Relaxed structures: InSb

In InSb, one Sb atom in 16 was replaced by Si, Ge or Sn. All runs used one cell of 32 atoms, in which the atoms and the lattice relaxed.

Si substituting for Sb in InSb (F-43m), 1 in 16, relaxed in PBEsol (VASP):
{"group": "I-43m", "cell": {"a": 12.966}, "sites": [["In", "8c", 0.1152, 0.1152, 0.8848], ["In", "24g", 0.1258, 0.1258, 0.3741], ["Sb", "6b", 0, 0, 0.5], ["Sb", "24g", 0.002, 0.2478, 0.7522], ["Si", "2a", 0, 0, 0]]}
